Relaxed structures: CsLi2BiBr6

In CsLi2BiBr6, every Bi atom was replaced by Sc, As or Sb. Each began in the structure of CsLi2BiBr6, and the atoms and the lattice relaxed within its symmetry.

CsLi2BiBr6 (R-3), relaxed in LDA (GPAW):
{"group": "R-3", "cell": {"a": 6.783, "c": 25.394}, "sites": [["Bi", "3b", 0, 0, 0.5], ["Br", "18f", 0.0045, 0.6527, 0.4391], ["Cs", "3a", 0, 0, 0], ["Li", "6c", 0, 0, 0.1671]]}

CsLi2BiBr6 (R-3), relaxed in r2SCAN+D3(BJ) (our DFT code):
{"group": "R-3", "cell": {"a": 6.948, "c": 26.022}, "sites": [["Bi", "3b", 0, 0, 0.5], ["Br", "18f", 0.0045, 0.6578, 0.4397], ["Cs", "3a", 0, 0, 0], ["Li", "6c", 0, 0, 0.1684]]}

CsLi2BiBr6 (R-3), relaxed in optB88-vdW (SIESTA):
{"group": "R-3", "cell": {"a": 6.909, "c": 25.531}, "sites": [["Bi", "3b", 0, 0, 0.5], ["Br", "18f", 0.01, 0.3543, 0.4373], ["Cs", "3a", 0, 0, 0], ["Li", "6c", 0, 0, 0.1662]]}

CsLi2ScBr6 (R-3), relaxed in PBEsol (our DFT code):
{"group": "R-3", "cell": {"a": 6.695, "c": 25.533}, "sites": [["Br", "18f", 0.0023, 0.325, 0.4413], ["Cs", "3a", 0, 0, 0], ["Li", "6c", 0, 0, 0.168], ["Sc", "3b", 0, 0, 0.5]]}

CsLi2ScBr6 (R-3), relaxed in LDA (GPAW):
{"group": "R-3", "cell": {"a": 6.567, "c": 25.004}, "sites": [["Br", "18f", 0.0043, 0.3282, 0.4405], ["Cs", "3a", 0, 0, 0], ["Li", "6c", 0, 0, 0.1673], ["Sc", "3b", 0, 0, 0.5]]}

CsLi2ScBr6 (R-3), relaxed in r2SCAN+D3(BJ) (our DFT code):
{"group": "R-3", "cell": {"a": 6.733, "c": 25.626}, "sites": [["Br", "18f", 0.0045, 0.6787, 0.4411], ["Cs", "3a", 0, 0, 0], ["Li", "6c", 0, 0, 0.1683], ["Sc", "3b", 0, 0, 0.5]]}

CsLi2ScBr6 (R-3), relaxed in optB88-vdW (SIESTA):
{"group": "R-3", "cell": {"a": 6.693, "c": 25.031}, "sites": [["Br", "18f", 0.0046, 0.3479, 0.1057], ["Cs", "3a", 0, 0, 0], ["Li", "6c", 0, 0, 0.1669], ["Sc", "3b", 0, 0, 0.5]]}

CsLi2AsBr6 (R-3), relaxed in LDA (GPAW):
{"group": "R-3", "cell": {"a": 6.567, "c": 25.041}, "sites": [["As", "3b", 0, 0, 0.5], ["Br", "18f", 0.0019, 0.6607, 0.1071], ["Cs", "3a", 0, 0, 0], ["Li", "6c", 0, 0, 0.1668]]}

CsLi2AsBr6 (R-3), relaxed in r2SCAN+D3(BJ) (our DFT code):
{"group": "R-3", "cell": {"a": 6.721, "c": 25.667}, "sites": [["As", "3b", 0, 0, 0.5], ["Br", "18f", 0.0057, 0.6609, 0.1078], ["Cs", "3a", 0, 0, 0], ["Li", "6c", 0, 0, 0.1677]]}

CsLi2AsBr6 (R-3), relaxed in optB88-vdW (SIESTA):
{"group": "R-3", "cell": {"a": 6.699, "c": 25.173}, "sites": [["As", "3b", 0, 0, 0.5], ["Br", "18f", 0.0017, 0.3455, 0.8948], ["Cs", "3a", 0, 0, 0], ["Li", "6c", 0, 0, 0.1659]]}

CsLi2SbBr6 (R-3), relaxed in PBEsol (our DFT code):
{"group": "R-3", "cell": {"a": 6.856, "c": 25.836}, "sites": [["Br", "18f", 0.0026, 0.6606, 0.4403], ["Cs", "3a", 0, 0, 0], ["Li", "6c", 0, 0, 0.1677], ["Sb", "3b", 0, 0, 0.5]]}

CsLi2SbBr6 (R-3), relaxed in LDA (GPAW):
{"group": "R-3", "cell": {"a": 6.723, "c": 25.319}, "sites": [["Br", "18f", 0.0048, 0.6585, 0.4394], ["Cs", "3a", 0, 0, 0], ["Li", "6c", 0, 0, 0.167], ["Sb", "3b", 0, 0, 0.5]]}

CsLi2SbBr6 (R-3), relaxed in r2SCAN+D3(BJ) (our DFT code):
{"group": "R-3", "cell": {"a": 6.886, "c": 25.956}, "sites": [["Br", "18f", 0.0038, 0.3286, 0.7734], ["Cs", "3a", 0, 0, 0], ["Li", "6c", 0, 0, 0.1682], ["Sb", "3b", 0, 0, 0.5]]}

CsLi2SbBr6 (R-3), relaxed in optB88-vdW (SIESTA):
{"group": "R-3", "cell": {"a": 6.851, "c": 25.461}, "sites": [["Br", "18f", 0.0055, 0.6828, 0.7709], ["Cs", "3a", 0, 0, 0], ["Li", "6c", 0, 0, 0.1661], ["Sb", "3b", 0, 0, 0.5]]}
